Relaxed structures from a DFT study of C on O's site in MgAl2O4 (Fd-3m)

They can include metastable forms and reference structures, such as a clean host or a free molecule. Learned potentials proposed many of the starting structures, and made any amorphous part.

A periodic cell (Al24CMg12O47, charge -2), relaxed in r2SCAN:
84
Lattice="-8.0847 -4.0424 4.0424 -4.0424 4.0424 8.0847 -4.0424 8.0847 -4.0424" pbc="T T T"
Al -4.039 6.064 -2.019
Al -6.069 8.06 -2.011
O -5.944 6.163 -1.914
O -9.989 3.895 -0.153
O -4.148 6.168 -0.101
O -5.953 7.962 -0.109
Al -2.025 2.015 -0.013
Al -8.071 4.048 0
O -7.888 5.922 0.032
Al -6.045 6.047 -0.005
O -3.929 1.899 0.111
O -6.118 4.132 0.083
Mg -11.176 4.992 0.949
Mg -7.072 1.029 1.036
Mg -7.046 9.108 0.996
O -3.945 0.087 1.936
O -10.205 1.932 1.919
O -2.126 1.898 1.907
O -7.878 4.09 1.874
O -6.163 5.941 1.897
Al -10.106 0.015 2.018
Al -4.03 2.01 2.027
Al -6.033 4.047 1.992
Al -8.158 6.061 2.011
Al -10.117 8.016 2.015
O -8.206 -0.11 2.116
O -5.914 2.145 2.11
O -12.278 3.895 2.134
O -4.119 3.935 2.126
C -10.053 6.123 2.07
O -8.118 8.06 2.165
Mg -9.142 3.165 2.982
Mg -5.094 7.057 3.049
Mg -5.097 -1.049 3.135
O -8.241 -1.914 3.884
O -10.009 -0.11 3.92
O -4.139 2.136 3.926
O -5.926 3.942 3.923
Al -8.091 0.024 4.034
Al -6.084 2.047 4.025
Al -4.02 4.03 4.035
Al -10.121 6.058 3.965
O -8.114 6.214 4.005
O -9.96 8.064 4.002
Al -8.086 8.09 4.037
O -6.219 0.207 4.065
O -8.014 1.988 4.113
Al -12.126 4.045 4.054
O -10.252 4.088 4.245
O -12.09 5.922 4.235
O -6.149 8.217 4.174
O -7.953 10.021 4.17
Mg -11.09 1.029 5.052
Mg -7.069 5.03 5.056
Mg -11.129 9.108 5.078
O -8.056 0.206 5.909
O -6.197 1.926 5.928
O -3.934 4.135 5.947
Al -8.1 2.047 6.041
O -12.041 4.134 6.005
O -10.226 5.941 5.958
O -7.951 8.216 5.973
Al -10.131 4.046 6.09
Al -12.129 6.05 6.08
Al -14.136 8.061 6.056
O -10.015 2.144 6.21
O -8.201 3.942 6.198
O -14.037 6.163 6.179
O -5.966 6.172 6.159
O -12.233 7.962 6.17
Mg -8.994 -1.047 7.03
Mg -9.076 7.056 7.03
Mg -5.057 2.988 7.068
O -8.2 2.137 7.985
O -9.999 3.936 8.005
O -12.223 6.169 7.977
Al -10.099 2.012 8.095
Al -8.09 4.03 8.105
Al -14.141 6.064 8.085
O -10.189 0.087 8.181
O -12.015 1.9 8.196
O -6.177 4.134 8.191
O -10.217 1.898 9.998
Al -12.137 2.015 10.101

A periodic cell (Al24CMg12O47, atomic moments summing to 1.2 μB), relaxed in r2SCAN:
84
Lattice="-8.0847 -4.0424 4.0424 -4.0424 4.0424 8.0847 -4.0424 8.0847 -4.0424" pbc="T T T"
Al -4.049 6.061 -2.021
Al -6.068 8.082 -2.011
O -5.958 6.169 -1.911
O -9.988 3.919 -0.12
O -4.148 6.175 -0.108
O -5.948 7.972 -0.102
Al -2.036 2.036 -0.009
Al -8.073 4.043 0.008
Al -6.052 6.062 0.001
O -3.928 1.905 0.121
O -6.152 4.157 0.105
O -7.958 5.944 0.13
Mg -11.258 4.976 0.866
Mg -7.066 1.025 1.019
Mg -7.077 9.084 1.014
O -3.927 0.102 1.93
O -10.228 1.92 1.898
O -2.117 1.91 1.913
O -7.919 4.122 1.917
O -6.138 5.949 1.921
Al -4.024 2.016 2.034
Al -6.025 4.035 2.01
O -8.214 -0.091 2.106
O -5.928 2.142 2.116
O -12.245 3.92 2.138
O -4.126 3.929 2.135
Al -8.013 6.021 2.081
C -10.051 6.134 2.087
O -8.218 7.946 2.123
Mg -9.122 3.066 3.006
Mg -5.062 -1.017 3.073
Mg -5.043 7.076 3.053
O -8.238 -1.876 3.889
O -10.021 -0.092 3.913
O -4.147 2.131 3.94
O -5.932 3.939 3.928
O -10.001 7.949 3.91
Al -8.111 0.036 4.016
Al -6.076 2.048 4.016
Al -4.023 4.036 4.046
O -8.13 6.186 3.995
Al -8.091 8.086 4.036
O -6.205 0.173 4.094
O -7.995 1.955 4.132
Al -12.118 4.042 4.054
Al -10.044 6.017 4.113
O -6.183 8.206 4.138
O -7.987 10.001 4.139
O -10.21 4.117 4.212
O -11.998 5.943 4.17
Mg -11.112 9.084 5.05
Mg -11.107 1.025 5.061
Mg -7.05 5.022 5.078
O -8.032 0.173 5.924
O -6.19 1.93 5.935
O -7.988 8.206 5.945
Al -6.122 0.047 6.004
O -12.022 4.157 5.975
O -3.93 4.156 5.965
O -10.205 5.948 5.988
Al -6.077 8.092 6.05
Al -8.11 2.047 6.051
Al -10.116 4.034 6.104
Al -12.125 6.062 6.074
Al -14.138 8.081 6.058
O -10.011 2.14 6.201
O -8.198 3.938 6.196
O -14.038 6.169 6.168
O -5.967 6.185 6.161
O -12.228 7.971 6.178
Mg -9.054 -1.018 7.066
Mg -5.069 3.026 7.059
Mg -9.074 7.075 7.084
O -8.186 2.13 7.981
O -9.991 3.929 8.003
O -12.234 6.175 7.978
Al -10.094 2.016 8.103
Al -8.081 4.036 8.104
Al -14.148 6.06 8.077
O -10.197 0.101 8.2
O -12.007 1.905 8.201
O -6.163 4.156 8.198
O -10.215 1.91 10.01
Al -12.137 2.036 10.091

A periodic cell (Al24CMg12O47, charge +2), relaxed in r2SCAN:
84
Lattice="-8.0847 -4.0424 4.0424 -4.0424 4.0424 8.0847 -4.0424 8.0847 -4.0424" pbc="T T T"
Al -4.045 6.03 -2.02
O -5.981 6.138 -1.884
O -9.983 3.947 -0.104
O -4.126 6.166 -0.106
O -5.928 7.992 -0.117
Al -2.052 1.997 -0.034
Al -8.09 4.076 0.044
Al -6.02 6.064 -0.005
O -3.97 1.906 0.106
O -6.181 4.159 0.146
O -7.975 5.977 0.185
Mg -11.295 4.94 0.904
Mg -7.059 0.996 1.029
Mg -7.052 9.085 1.02
O -3.974 0.074 1.904
O -2.178 1.849 1.877
O -10.202 1.908 1.929
O -6.06 5.958 1.923
Al -10.079 0.005 2.037
Al -2.054 -0.044 2.004
Al -4.063 1.983 2.021
Al -6.028 4.013 2.036
O -7.973 4.204 1.961
Al -7.851 6.08 2.047
O -8.182 -0.111 2.129
O -12.282 3.83 2.095
O -4.134 3.895 2.144
O -8.2 7.922 2.127
Al -10.024 8.192 2.117
O -5.971 2.11 2.161
C -11.158 6.411 2.366
Mg -4.976 7.138 3.012
Mg -5.065 -1.031 3.059
Mg -9.072 3.008 3.064
O -11.863 6.042 3.745
O -8.239 -1.957 3.831
O -5.966 3.904 3.944
O -8.207 6.184 3.872
O -9.969 -0.14 3.97
Al -8.058 -0.093 4.018
O -4.154 2.104 3.953
Al -12.094 4.021 3.953
O -9.899 8.074 4.015
Al -6.058 1.989 4.054
Al -4.057 4.03 4.052
O -10.189 4.225 4.119
Al -10.024 6.172 4.146
Al -8.029 8.124 4.072
O -6.148 8.208 4.136
O -7.942 10.007 4.135
O -6.16 0.071 4.231
O -7.993 1.816 4.245
Mg -11.118 0.987 5.048
Mg -7.059 5.077 5.023
Mg -11.151 9.125 5.055
O -3.936 4.141 5.944
O -12.024 4.27 5.854
O -7.825 -0.295 6.043
O -6.216 1.919 5.989
Al -10.118 4.075 6.032
O -10.251 6.018 5.957
O -7.941 8.188 5.961
O -9.986 2.135 6.142
Al -8.089 2.182 6.065
O -8.221 4.007 6.146
O -5.98 6.193 6.14
Al -12.113 6.11 6.217
O -13.991 6.184 6.155
O -12.229 7.98 6.188
Mg -9.318 -1.038 7.049
Mg -5.052 3.045 7.082
Mg -9.093 7.113 7.095
O -8.214 2.136 7.926
O -10.032 3.939 7.929
O -12.229 6.195 8.041
Al -10.122 2.028 8.075
Al -8.116 4.063 8.088
Al -14.138 6.083 8.117
O -10.23 0.125 8.201
O -12.023 1.91 8.172
O -6.214 4.127 8.173
O -10.215 1.917 9.982
Al -10.107 0.018 10.106
Al -12.147 2.013 10.065

A periodic cell (Al24CMg12O47, charge -1, atomic moments summing to 0.6 μB), relaxed in r2SCAN:
84
Lattice="-8.0847 -4.0424 4.0424 -4.0424 4.0424 8.0847 -4.0424 8.0847 -4.0424" pbc="T T T"
Al -4.054 6.057 -2.014
Al -6.072 8.067 -2.014
O -5.962 6.155 -1.92
O -10.001 3.934 -0.106
O -4.16 6.164 -0.099
O -5.962 7.962 -0.107
Al -2.027 2.026 -0.01
Al -8.077 4.052 0.012
Al -6.058 6.053 -0.005
O -3.925 1.905 0.112
O -6.143 4.144 0.098
O -7.923 5.94 0.076
Mg -7.069 1.026 1.026
Mg -11.237 5.012 0.967
Mg -7.042 9.121 1.001
O -3.932 0.102 1.924
O -10.226 1.925 1.919
O -2.116 1.908 1.91
O -7.91 4.12 1.899
O -6.156 5.951 1.908
Al -4.025 2.022 2.024
Al -6.038 4.05 2.005
Al -8.08 6.083 2.037
O -8.21 -0.101 2.112
O -5.923 2.15 2.11
O -12.274 3.897 2.148
O -4.125 3.938 2.13
C -10.019 6.136 2.093
O -8.131 8.049 2.151
Mg -9.128 3.11 2.999
Mg -5.063 -1.026 3.08
Mg -5.077 7.063 3.061
O -8.231 -1.893 3.891
O -10.015 -0.1 3.915
O -4.14 2.139 3.926
O -5.928 3.944 3.926
O -9.997 7.958 3.911
Al -8.1 0.034 4.021
Al -6.076 2.053 4.015
Al -4.017 4.037 4.039
Al -10.105 5.992 4.033
O -8.131 6.199 3.998
Al -8.089 8.084 4.033
O -6.199 0.191 4.065
O -7.998 1.971 4.119
Al -12.139 4.034 4.067
O -10.244 4.082 4.238
O -12.071 5.919 4.229
O -6.166 8.215 4.168
O -7.982 10.009 4.167
Mg -11.111 9.07 5.044
Mg -11.099 1.028 5.057
Mg -7.062 5.03 5.065
O -8.029 0.185 5.904
O -6.182 1.922 5.925
Al -6.059 -0.012 5.981
Al -8.095 2.039 6.045
O -12.037 4.138 6.005
O -3.929 4.148 5.955
O -10.221 5.937 5.969
O -7.981 8.206 5.958
Al -10.128 4.031 6.103
Al -12.134 6.054 6.09
Al -14.139 8.081 6.071
Al -6.075 8.094 6.057
O -10.005 2.135 6.209
O -8.197 3.935 6.194
O -14.043 6.184 6.197
O -5.962 6.176 6.162
O -12.233 7.972 6.184
Mg -9.008 -1.031 7.048
Mg -5.057 3.008 7.06
Mg -9.084 7.061 7.06
O -8.185 2.13 7.982
O -9.99 3.93 8.005
O -12.237 6.179 7.99
Al -10.09 2.008 8.1
Al -8.079 4.033 8.099
Al -14.155 6.073 8.096
O -10.186 0.092 8.194
O -12.007 1.904 8.199
O -6.166 4.147 8.192
O -10.213 1.908 10.003
Al -12.134 2.026 10.097

A periodic cell (Al24CMg12O47, charge +1, atomic moments summing to 0.6 μB), relaxed in r2SCAN:
84
Lattice="-8.0847 -4.0424 4.0424 -4.0424 4.0424 8.0847 -4.0424 8.0847 -4.0424" pbc="T T T"
Al -4.07 6.027 -2.025
O -5.998 6.145 -1.877
O -9.984 3.92 -0.132
O -4.143 6.167 -0.105
O -5.922 8.005 -0.113
Al -2.055 2.023 -0.024
Al -8.097 4.078 0.045
Al -6.045 6.08 0.009
O -3.957 1.905 0.113
O -6.19 4.168 0.141
O -8 5.973 0.174
Mg -11.318 4.908 0.827
Mg -7.082 9.073 1.023
Mg -7.055 1.003 1.062
O -3.957 0.096 1.918
O -10.232 1.913 1.913
O -2.15 1.888 1.892
O -6.112 5.974 1.92
Al -10.105 0.004 2.02
Al -2.049 -0.023 2.016
Al -4.045 2.006 2.032
Al -6.037 4.035 2.041
O -7.977 4.204 1.954
O -8.207 -0.104 2.125
O -5.948 2.133 2.15
O -12.291 3.824 2.077
O -4.138 3.919 2.139
Al -7.949 6.074 2.071
O -8.26 7.913 2.124
C -10.652 6.055 2.378
Mg -9.106 3.04 3.026
Mg -4.999 7.117 3.02
Mg -5.079 -1.012 3.06
O -11.73 5.943 3.587
O -8.258 -1.9 3.869
O -10.015 -0.107 3.927
O -4.154 2.115 3.948
O -5.94 3.927 3.938
Al -12.068 4.019 3.949
O -8.133 6.193 3.948
Al -8.103 0.003 4.043
Al -4.037 4.029 4.048
O -9.946 8.033 4.007
Al -8.064 8.122 4.045
O -7.979 1.928 4.139
Al -6.071 2.012 4.055
O -6.164 8.215 4.127
O -7.966 10.004 4.124
O -6.199 0.092 4.192
O -10.166 4.145 4.211
Al -9.941 6.115 4.198
Mg -11.115 1.006 5.058
Mg -7.046 5.025 5.067
Mg -11.15 9.115 5.061
O -12.036 4.266 5.872
O -7.974 8.192 5.948
O -8.03 0.186 5.955
O -6.193 1.93 5.962
Al -8.113 2.055 6.05
O -3.927 4.145 5.961
O -10.251 5.994 5.99
Al -6.128 0.053 6.124
Al -10.11 4.03 6.073
O -5.977 6.188 6.149
O -10.031 2.147 6.183
O -8.212 3.952 6.179
O -13.992 6.16 6.154
O -12.222 7.944 6.177
Al -12.112 6.079 6.262
Mg -9.139 -0.985 6.981
Mg -5.076 3.032 7.064
Mg -9.089 7.114 7.113
O -8.216 2.145 7.971
O -10.033 3.944 7.967
Al -10.111 2.02 8.09
Al -8.105 4.044 8.09
Al -14.155 6.072 8.111
O -12.234 6.189 8.068
O -10.202 0.091 8.195
O -12.014 1.907 8.188
O -6.195 4.144 8.186
O -10.213 1.904 9.995
Al -10.1 -0.007 10.089
Al -12.145 2.03 10.085

A periodic cell (Al24CMg12O47, charge +3, atomic moments summing to 0.6 μB), relaxed in r2SCAN:
84
Lattice="-8.0847 -4.0424 4.0424 -4.0424 4.0424 8.0847 -4.0424 8.0847 -4.0424" pbc="T T T"
Al -4.046 6.026 -2.04
O -5.968 6.138 -1.91
O -9.971 3.934 -0.108
O -4.126 6.151 -0.127
O -5.917 7.984 -0.13
Al -2.05 2.004 -0.023
Al -8.08 4.068 0.041
Al -6.02 6.049 -0.024
O -3.966 1.914 0.117
O -6.179 4.152 0.14
O -7.971 5.971 0.175
Mg -11.242 4.93 0.887
Mg -7.057 0.999 1.035
Mg -7.043 9.077 1.012
O -3.968 0.082 1.909
O -2.17 1.849 1.881
O -10.215 1.9 1.92
O -6.044 5.953 1.909
Al -10.092 -0.001 2.027
Al -2.051 -0.042 1.996
Al -4.063 1.986 2.027
Al -6.017 4.014 2.03
O -7.973 4.201 1.957
Al -7.823 6.064 2.03
O -8.188 -0.106 2.125
O -12.256 3.856 2.09
O -8.206 7.902 2.102
O -5.971 2.114 2.168
O -4.123 3.896 2.156
C -11.277 6.467 2.428
Mg -4.973 7.135 3.011
Mg -5.056 -1.021 3.059
Mg -9.077 3.001 3.052
O -11.875 6.067 3.685
O -8.213 -1.938 3.873
O -5.968 3.913 3.944
O -8.208 6.163 3.851
O -9.929 7.99 3.931
O -9.965 -0.133 3.974
Al -8.071 -0.07 3.978
Al -6.062 2.016 4.045
O -4.154 2.11 3.965
Al -12.1 3.976 3.958
Al -4.067 4.049 4.066
O -10.201 4.225 4.117
Al -8.031 8.107 4.054
O -6.159 8.196 4.124
O -7.962 9.988 4.118
O -6.175 0.081 4.236
Al -9.99 6.103 4.192
O -8.002 1.817 4.255
Mg -11.122 0.989 5.049
Mg -7.042 5.09 5.03
Mg -11.141 9.108 5.031
O -12.032 4.274 5.841
O -7.962 8.171 5.936
O -6.236 1.94 5.99
O -3.937 4.155 5.961
O -10.27 6.015 5.966
O -7.825 -0.373 6.093
Al -5.951 0.167 6.099
O -9.995 2.149 6.144
Al -8.106 2.237 6.061
O -8.233 4.041 6.145
Al -10.134 4.071 6.054
Al -12.129 6.104 6.249
O -13.996 6.184 6.15
O -5.967 6.195 6.16
O -12.223 7.97 6.18
Mg -9.414 -1.012 7.085
Mg -5.055 3.059 7.083
Mg -9.089 7.106 7.102
O -8.211 2.142 7.918
O -10.033 3.946 7.938
Al -10.126 2.045 8.093
Al -8.114 4.076 8.098
Al -14.147 6.069 8.111
O -12.237 6.187 8.053
O -10.244 0.158 8.23
O -12.028 1.923 8.186
O -6.21 4.138 8.175
O -10.215 1.931 10
Al -10.107 0.028 10.114
Al -12.14 2.018 10.079

A periodic cell (Al24CMg12O47, charge +4), relaxed in r2SCAN:
84
Lattice="-8.0847 -4.0424 4.0424 -4.0424 4.0424 8.0847 -4.0424 8.0847 -4.0424" pbc="T T T"
Al -4.087 6.053 -2.03
O -6.004 6.157 -1.889
O -10.016 3.924 -0.153
Al -8.147 4.066 -0.119
O -4.184 6.174 -0.111
O -6.017 7.963 -0.078
Al -2.038 2.049 0.011
Al -6.082 6.057 -0.024
O -3.96 1.934 0.145
O -6.295 4.143 0.209
O -8.046 5.938 0.202
Mg -11.24 4.958 0.918
Mg -7 0.973 0.974
Mg -7.127 9.147 0.984
O -3.961 0.136 1.935
O -10.307 1.868 1.853
O -2.116 1.91 1.932
O -6.157 5.928 1.932
Al -2.071 0.006 2.016
Al -3.992 2.03 2.038
Al -5.864 4.072 2.034
Al -7.904 6.229 2.019
O -12.3 3.917 2.133
O -4.082 3.94 2.12
O -8.463 4.252 2.107
O -8.298 7.979 2.096
O -8.221 0.035 2.157
O -6.112 2.226 2.155
Mg -8.649 2.332 2.584
C -9.617 4.705 2.644
Mg -5.071 -0.986 3.048
Mg -5 7.094 3.029
O -10.014 4.067 3.69
O -8.185 -1.877 3.92
O -9.999 -0.104 3.93
O -4.196 2.169 3.914
O -5.956 4.01 3.892
O -8.283 6.213 3.872
O -10.05 7.992 3.85
Al -12.255 4.025 4.004
Al -8.104 8.143 4.045
Al -8.082 -0.015 4.098
Al -6.072 2.097 4.054
Al -4.02 4.079 4.056
O -11.924 5.901 4.1
O -6.226 8.167 4.099
O -8.031 10.001 4.116
O -6.157 0.119 4.214
O -7.949 1.894 4.23
Al -10.13 6.251 4.234
Mg -11.071 1.05 5.03
Mg -7.085 5.082 5.049
Mg -11.156 9.142 5.029
O -11.93 4.132 5.87
O -3.926 4.174 5.944
O -8.054 8.169 5.926
O -7.923 0.098 5.996
O -6.183 2.063 5.955
O -10.209 5.911 5.985
Al -6.085 0.294 6.059
Al -8.115 2.092 6.063
Al -12.158 6.04 6.073
O -12.218 7.939 6.133
Al -6.124 8.049 6.054
O -9.997 2.171 6.171
Al -10.089 4.024 6.234
O -8.238 3.994 6.162
O -14.021 6.142 6.155
O -5.947 6.194 6.166
Mg -9.089 -1.006 7.079
Mg -5.06 3.13 7.086
Mg -9.121 7.103 7.148
O -8.189 2.163 7.951
O -9.971 3.915 8.023
Al -14.208 6.043 8.05
Al -10.083 2.005 8.11
Al -8.07 4.066 8.106
O -12.265 6.193 8.056
O -10.198 0.111 8.196
O -11.99 1.947 8.201
O -6.193 4.187 8.21
O -10.205 1.922 10.009
Al -10.13 0.008 10.074
Al -12.123 2.048 10.098

A periodic cell (Al24CMg12O47, charge +4), relaxed in r2SCAN:
84
Lattice="-8.0847 -4.0424 4.0424 -4.0424 4.0424 8.0847 -4.0424 8.0847 -4.0424" pbc="T T T"
Al -4.039 6.015 -2.058
O -5.953 6.121 -1.939
O -4.121 6.138 -0.158
O -9.945 3.927 -0.089
O -5.911 7.954 -0.145
Al -2.04 1.984 -0.019
Al -6.011 6.028 -0.048
O -3.96 1.904 0.115
Al -8.055 4.054 0.05
O -6.151 4.14 0.142
O -7.947 5.959 0.178
Mg -11.188 4.935 0.91
Mg -7.036 0.993 1.043
Mg -6.987 9.091 0.992
O -3.965 0.062 1.902
O -2.168 1.807 1.869
O -10.211 1.885 1.924
O -5.987 5.937 1.898
Al -2.045 -0.06 1.981
Al -10.076 -0.012 2.029
Al -4.059 1.952 2.026
Al -5.975 4.009 2.027
O -7.946 4.199 1.965
Al -7.756 6.051 2.021
O -8.175 -0.109 2.131
O -12.24 3.869 2.082
O -8.152 7.893 2.095
O -5.949 2.115 2.17
O -4.047 3.873 2.178
C -11.396 6.589 2.586
Mg -9.067 3.001 3.039
Mg -4.946 7.128 3.02
Mg -5.03 -1.029 3.068
O -12.054 6.147 3.622
O -8.144 6.153 3.846
O -8.178 -1.928 3.923
O -5.94 3.916 3.939
O -9.941 7.909 3.855
O -9.941 -0.141 4.019
Al -8.055 -0.056 3.952
Al -6.048 2.033 4.038
O -4.147 2.099 3.977
Al -12.119 3.937 3.952
Al -7.978 8.089 4.044
Al -4.055 4.05 4.103
O -10.232 4.263 4.07
O -6.127 8.186 4.134
O -7.957 9.959 4.115
O -7.984 1.821 4.248
Al -9.886 6.058 4.218
O -6.166 0.069 4.253
Mg -11.14 1.007 5.02
Mg -11.141 9.088 5.012
Mg -6.994 5.08 5.052
O -12.028 4.269 5.823
O -10.276 6.014 5.945
O -7.955 8.147 5.921
O -6.225 1.952 5.992
O -3.925 4.159 5.989
O -7.859 -0.355 6.13
Al -5.859 0.219 6.052
O -9.992 2.134 6.136
Al -8.101 2.248 6.051
O -8.247 4.046 6.121
Al -10.145 4.058 6.062
Al -14.13 8.109 6.092
O -13.986 6.179 6.181
O -5.938 6.193 6.188
O -12.204 7.962 6.189
Al -12.132 6.1 6.263
Mg -9.631 -0.809 6.878
Mg -5.031 3.06 7.099
Mg -9.079 7.091 7.099
O -8.205 2.137 7.902
O -10.029 3.94 7.931
Al -10.119 2.049 8.121
Al -8.108 4.071 8.094
Al -14.128 6.06 8.117
O -12.215 6.177 8.064
O -12.015 1.922 8.206
O -6.21 4.125 8.16
O -10.236 0.17 8.276
O -10.201 1.936 10.026
Al -12.113 2.012 10.103

A periodic cell (Al24CMg12O47, charge +1, atomic moments summing to 0.6 μB), relaxed in r2SCAN:
84
Lattice="-8.0847 -4.0424 4.0424 -4.0424 4.0424 8.0847 -4.0424 8.0847 -4.0424" pbc="T T T"
Al -4.072 6.038 -2.028
O -5.978 6.144 -1.942
O -10.017 3.947 -0.075
O -4.178 6.141 -0.119
O -5.968 7.948 -0.121
Al -2.006 2.033 0.001
Al -8.106 4.05 0.019
Al -6.08 6.057 -0.022
O -3.907 1.914 0.114
O -6.202 4.168 0.11
O -8.013 5.974 0.144
Mg -7.064 1.011 1.013
Mg -11.166 5.068 1.022
Mg -7.035 9.134 0.973
O -3.908 0.126 1.907
O -10.26 1.891 1.904
O -2.093 1.923 1.914
O -8.009 4.203 1.929
O -6.144 5.966 1.904
Al -2.015 0.004 2.013
Al -4.013 2.04 2.011
Al -6.039 4.068 2.002
Al -7.982 6.093 2.041
O -8.205 -0.101 2.109
O -5.947 2.18 2.082
O -12.233 3.914 2.146
O -4.131 3.947 2.118
O -8.158 8.008 2.113
C -10.163 6.492 2.451
Mg -5.032 -0.999 2.996
Mg -9.127 3.027 2.999
Mg -5.037 7.04 3.073
O -10.104 7.703 3.659
O -8.176 -1.876 3.928
O -10.011 -0.096 3.904
O -4.153 2.148 3.913
O -5.938 3.971 3.901
Al -8.107 0.046 3.996
O -6.166 0.198 4.026
Al -6.078 2.102 3.956
Al -4.012 4.046 4.031
O -8.165 6.158 3.957
Al -8.016 8.05 4.009
O -7.976 1.964 4.11
Al -12.16 3.998 4.081
O -8.032 9.946 4.138
O -10.232 4.04 4.239
Al -10.082 5.842 4.241
O -12.056 5.886 4.243
O -6.166 8.182 4.153
Mg -11.122 9.03 5.013
Mg -11.1 1.021 5.051
Mg -7.046 5.024 5.083
Al -6.02 0.195 5.829
O -7.989 0.188 5.878
O -6.161 1.992 5.9
O -3.917 4.156 5.95
O -8.036 8.16 5.905
Al -8.102 2.052 6.035
O -12.028 4.12 6.012
O -10.22 5.915 6.039
Al -12.164 6.033 6.118
Al -14.146 8.082 6.073
Al -6.073 8.067 6.054
O -9.996 2.11 6.211
O -8.209 3.937 6.188
Al -10.137 3.975 6.154
O -14.059 6.178 6.215
O -5.941 6.168 6.173
O -12.229 7.958 6.19
Mg -9.012 -1.008 7.065
Mg -5.034 3.06 7.068
Mg -9.091 7.074 7.125
O -8.151 2.116 7.962
O -9.973 3.903 8.022
O -12.26 6.18 8.013
Al -10.072 1.989 8.11
Al -8.06 4.041 8.095
Al -14.168 6.062 8.101
O -10.176 0.085 8.203
O -11.983 1.896 8.207
O -6.149 4.164 8.193
O -10.194 1.897 10.006
Al -12.11 2.025 10.104

A periodic cell (Al24CMg12O47, charge +1, atomic moments summing to 0.6 μB), relaxed in r2SCAN:
84
Lattice="-8.0847 -4.0424 4.0424 -4.0424 4.0424 8.0847 -4.0424 8.0847 -4.0424" pbc="T T T"
Al -2.029 4.033 -2.004
Al -4.053 6.035 -1.993
Al -6.082 8.067 -1.986
O -5.965 6.148 -1.885
O -9.983 3.893 -0.111
O -4.143 6.158 -0.088
O -5.951 7.959 -0.077
Al -2.043 2.026 0.016
Al -8.083 4.034 0.03
Al -6.039 6.052 0.015
O -3.931 1.895 0.145
O -6.173 4.152 0.145
O -7.971 5.953 0.16
Mg -11.354 4.822 0.799
Mg -7.069 1.002 1.038
Mg -7.073 9.086 1.023
O -3.934 0.096 1.944
O -10.231 1.899 1.922
O -2.128 1.896 1.939
O -7.964 4.168 1.948
O -6.109 5.95 1.939
Al -6.031 4.025 2.042
C -10.14 6.047 2.038
O -8.205 -0.11 2.142
Al -4.035 2.009 2.055
O -5.952 2.128 2.149
Al -7.928 6.063 2.056
O -8.228 7.944 2.14
O -12.262 3.892 2.17
O -4.138 3.918 2.155
Mg -9.113 3.033 3.039
Mg -5.061 -1.023 3.068
Mg -5.016 7.077 3.074
O -8.228 -1.895 3.921
O -10.01 -0.11 3.946
O -5.951 3.938 3.949
O -8.221 6.162 3.929
O -10.009 7.939 3.919
Al -6.077 2.04 4.039
O -4.161 2.123 3.964
Al -8.098 0.005 4.053
Al -12.122 4.03 4.071
Al -4.034 4.031 4.065
Al -8.087 8.085 4.065
O -6.179 0.121 4.175
O -7.986 1.918 4.166
O -10.206 4.154 4.195
O -11.994 5.949 4.183
Al -10.097 6.05 4.216
O -6.193 8.176 4.157
O -7.992 9.994 4.16
Mg -11.112 1.004 5.083
Mg -7.079 5.039 5.073
Mg -11.128 9.082 5.074
O -7.969 0.114 5.972
O -6.19 1.956 5.959
O -3.927 4.148 5.991
O -12.009 4.15 5.982
O -10.212 5.95 6.039
O -7.995 8.177 5.96
Al -6.072 0.135 6.071
Al -8.11 2.037 6.075
Al -10.111 4.024 6.118
Al -12.136 6.05 6.113
Al -14.137 8.069 6.068
O -10 2.125 6.204
O -8.203 3.935 6.202
O -14.036 6.152 6.189
O -5.972 6.171 6.181
O -12.227 7.958 6.202
Mg -9.082 -1.027 7.089
Mg -5.075 3.032 7.077
Mg -9.08 7.077 7.136
O -8.187 2.122 7.99
O -9.996 3.916 8.012
O -12.239 6.16 8.01
Al -10.097 2.007 8.119
Al -8.086 4.031 8.117
Al -14.145 6.035 8.1
O -10.207 0.093 8.217
O -12.006 1.893 8.22
O -6.161 4.148 8.225
O -10.212 1.897 10.026
Al -12.136 2.025 10.108
